Relaxed structures: InGa3Se4

In InGa3Se4, every Se atom was replaced by S or Te. Each began in the structure of InGa3Se4, and the atoms and the lattice relaxed within its symmetry.

InGa3Se4 (P3m1), relaxed in PBE+D3(BJ) (VASP):
{"group": "P3m1", "cell": {"a": 3.834, "c": 16.054}, "sites": [["Ga", "1a", 0, 0, 0.4135], ["Ga", "1b", "1/3", "2/3", 0.0773], ["Ga", "1b", "1/3", "2/3", 0.9249], ["In", "1a", 0, 0, 0.5766], ["Se", "1a", 0, 0, 0.149], ["Se", "1a", 0, 0, 0.8534], ["Se", "1c", "2/3", "1/3", 0.3414], ["Se", "1c", "2/3", "1/3", 0.6638]]}

InGa3S4 (P3m1), held on the lattice of InGa3Se4, relaxed in PBE+D3(BJ) (VASP):
{"group": "P3m1", "cell": {"a": 3.834, "c": 16.054}, "sites": [["Ga", "1a", 0, 0, 0.4128], ["Ga", "1b", "1/3", "2/3", 0.0782], ["Ga", "1b", "1/3", "2/3", 0.9242], ["In", "1a", 0, 0, 0.5777], ["S", "1a", 0, 0, 0.1395], ["S", "1a", 0, 0, 0.8631], ["S", "1c", "2/3", "1/3", 0.3509], ["S", "1c", "2/3", "1/3", 0.6537]]}
